Computed properties of CsK3H4S4 (R3m)

This crystal was derived from KHS (R3m) by replacing 25% of the K by Cs in an ordered pattern.

Method
We optimised the atoms and lattice with plane-wave r2SCAN in our DFT code, keeping the symmetry. We then ran the hybrid HSE06 (Quantum ESPRESSO) on the result. For comparison we relaxed it with PBEsol (our DFT code).

Computing times, on virtual CPUs of a shared Intel Xeon server
Method | k-points | One run
r2SCAN (our DFT code) | 4×4×4 | 2.5 min on 1 CPU
PBEsol (our DFT code) | 4×4×4 | 96 s on 1 CPU
HSE06 (Quantum ESPRESSO) | 2×2×2 | not given
One run is the wall time to compute the 12-atom cell from scratch, at fixed geometry with those k-points, plus any analysis of its bands, orbitals and charges, which differs between methods.

The formation energy's elemental references include the S8 molecule.

Structure
data_CsK3H4S4
_symmetry_space_group_name_H-M 'R3m'
_symmetry_Int_Tables_number 160
_cell_length_a 10.286
_cell_length_b 10.286
_cell_length_c 10.042
_cell_angle_alpha 90
_cell_angle_beta 90
_cell_angle_gamma 120
loop_
_atom_site_label
_atom_site_fract_x
_atom_site_fract_y
_atom_site_fract_z
H1 0 0 0.3637
H2 0.3322 0.1661 0.0357
S1 0 0 0.4976
S2 0.344 0.172 0.1692
Cs1 0 0 0.0164
K1 0.1689 0.3378 0.3318

Stability
At 0 K, r2SCAN finds no imaginary vibration at the zone centre, though PBEsol finds almost no stiffness against one strain. Its r2SCAN energy of mixing from KHS and CsHS in the R3m structure is +23 meV/atom.

Properties
Property | r2SCAN | HSE06 | PBEsol
Band gap (eV) | 3.62 | 4.16 | 2.97
Formation energy (eV/atom) | −0.901 | n/a | −0.781
Volume per atom (Å³) | 25.56 | n/a | 24.56
Mean static permittivity | 6.9 | n/a | n/a
Harmonic-mean electron mass (m_e) | 0.402 | n/a | 0.375

In r2SCAN the gap is direct in this ordered cell; the valence edge is mainly S p.